Computed properties of LiAgIn2S4 (I-4)

LiAgIn2S4 was built from LiAgIn2Se4 (I-4; itself made from LiInSe2 by substitution) by replacing Se by S.

Our DFT code relaxed the cell in PBEsol, with our DFT code's soft PAW datasets, plane waves to 420 eV, Gaussian smearing of 0.02 eV. That geometry also served for the hybrid PBE0@PBE (GPAW). A copy was also relaxed with the machine-learned potential PET-OMAD-S.

Computing times, on virtual CPUs of a shared Intel Xeon (Granite Rapids) server
Method | k-points | One run
PBEsol (our DFT code) | 5×5×5 | 56 s on 1 CPU
r2SCAN+D3(BJ) (our DFT code) | 5×5×5 | 26 s on 1 CPU
PBE0@PBE (GPAW) | 3×3×3 | not given
PET-OMAD-S | n/a | under 1 s on 1 CPU
One run is the wall time to compute the 8-atom cell from scratch, at fixed geometry with those k-points, plus any analysis of its bands, orbitals and charges, which differs between methods.

The formation energy's elemental references include the S8 molecule.

The crystal is tetragonal (I-4). Its primitive cell in JSON:
{"lattice_angstrom": [[-2.8724, 2.8724, 5.6071], [2.8724, -2.8724, 5.6071], [2.8724, 2.8724, -5.6071]], "species": ["Li", "S", "S", "S", "S", "Ag", "In", "In"], "fractional": [[0.25, 0.75, 0.5], [0.6208, 0.6283, 0.5058], [0.3717, 0.8774, 0.9925], [0.1226, 0.1151, 0.4942], [0.8849, 0.3792, 0.0075], [0.5, 0.5, 0.0], [0.0, 0.0, 0.0], [0.75, 0.25, 0.5]]}

Property | Method and value
Band gap (eV) | PBEsol gives 1.22, PBE0@PBE gives 3.04
Formation energy (eV/atom) | PBEsol gives −0.700, PET-OMAD-S gives −0.692
Volume per atom (Å³) | PBEsol gives 23.13, PET-OMAD-S gives 23.13
Bulk modulus (GPa) | PBEsol gives 49, PET-OMAD-S gives 46

In PBEsol the gap is direct; the valence edge is mainly S p and Ag d. r2SCAN+D3(BJ) in our DFT code disagrees on the formation energy, giving −0.911 eV/atom.

At 0 K, PBEsol finds no imaginary vibration at the zone centre.